Relaxed structures: Ni2AuSn

In Ni2AuSn, one Sn atom in 8 was replaced by As, In or Pb. All runs used one cell of 32 atoms, in which the atoms and the lattice relaxed.

Ni2AuSn (I4/mmm), relaxed in PBEsol:
{"group": "I4/mmm", "cell": {"a": 5.803, "c": 6.769}, "sites": [["Au", "4e", 0, 0, 0.2764], ["Ni", "8h", 0.2317, 0.2317, 0], ["Sn", "4d", 0, 0.5, 0.25]]}

Ni2AuSn (I4/mmm), relaxed in r2SCAN:
{"group": "I4/mmm", "cell": {"a": 5.813, "c": 6.843}, "sites": [["Au", "4e", 0, 0, 0.2676], ["Ni", "8h", 0.2377, 0.2377, 0], ["Sn", "4d", 0, 0.5, 0.25]]}

As substituting for Sn in Ni2AuSn (I4/mmm), 1 in 8, relaxed in PBEsol:
{"group": "I-42m", "cell": {"a": 8.257, "c": 13.295}, "sites": [["As", "2b", 0, 0, 0.5], ["Au", "8i", 0.2411, 0.2411, 0.9847], ["Au", "8i", 0.2449, 0.2449, 0.7633], ["Ni", "16j", 0.0126, 0.2312, 0.6153], ["Ni", "16j", 0.0258, 0.2575, 0.1273], ["Sn", "2a", 0, 0, 0], ["Sn", "4c", 0, 0.5, 0], ["Sn", "4d", 0, 0.5, 0.25], ["Sn", "4e", 0, 0, 0.2459]]}

As substituting for Sn in Ni2AuSn (I4/mmm), 1 in 8, relaxed in r2SCAN:
{"group": "I-42m", "cell": {"a": 8.291, "c": 13.386}, "sites": [["As", "2b", 0, 0, 0.5], ["Au", "8i", 0.2402, 0.2402, 0.9866], ["Au", "8i", 0.2451, 0.2451, 0.7615], ["Ni", "16j", 0.0105, 0.2299, 0.6146], ["Ni", "16j", 0.023, 0.2579, 0.1276], ["Sn", "2a", 0, 0, 0], ["Sn", "4c", 0, 0.5, 0], ["Sn", "4d", 0, 0.5, 0.25], ["Sn", "4e", 0, 0, 0.2457]]}

In substituting for Sn in Ni2AuSn (I4/mmm), 1 in 8, relaxed in PBEsol:
{"group": "I-42m", "cell": {"a": 8.165, "c": 13.662}, "sites": [["Au", "8i", 0.2478, 0.2478, 0.4894], ["Au", "8i", 0.2492, 0.2492, 0.2607], ["In", "2b", 0, 0, 0.5], ["Ni", "16j", 0.0136, 0.2475, 0.1249], ["Ni", "16j", 0.0162, 0.2546, 0.6259], ["Sn", "2a", 0, 0, 0], ["Sn", "4c", 0, 0.5, 0], ["Sn", "4d", 0, 0.5, 0.25], ["Sn", "4e", 0, 0, 0.2529]]}

Pb substituting for Sn in Ni2AuSn (I4/mmm), 1 in 8, relaxed in PBEsol:
{"group": "I-42m", "cell": {"a": 8.245, "c": 13.511}, "sites": [["Au", "8i", 0.2483, 0.2483, 0.986], ["Au", "8i", 0.2485, 0.2485, 0.2647], ["Ni", "16j", 0.0181, 0.248, 0.1255], ["Ni", "16j", 0.0219, 0.2563, 0.6266], ["Pb", "2b", 0, 0, 0.5], ["Sn", "2a", 0, 0, 0], ["Sn", "4c", 0, 0.5, 0], ["Sn", "4d", 0, 0.5, 0.25], ["Sn", "4e", 0, 0, 0.2515]]}

Pb substituting for Sn in Ni2AuSn (I4/mmm), 1 in 8, relaxed in r2SCAN:
{"group": "I-42m", "cell": {"a": 8.268, "c": 13.636}, "sites": [["Au", "8i", 0.2481, 0.2481, 0.9887], ["Au", "8i", 0.2485, 0.2485, 0.2619], ["Ni", "16j", 0.0145, 0.2478, 0.1255], ["Ni", "16j", 0.0181, 0.2572, 0.6266], ["Pb", "2b", 0, 0, 0.5], ["Sn", "2a", 0, 0, 0], ["Sn", "4c", 0, 0.5, 0], ["Sn", "4d", 0, 0.5, 0.25], ["Sn", "4e", 0, 0, 0.2516]]}
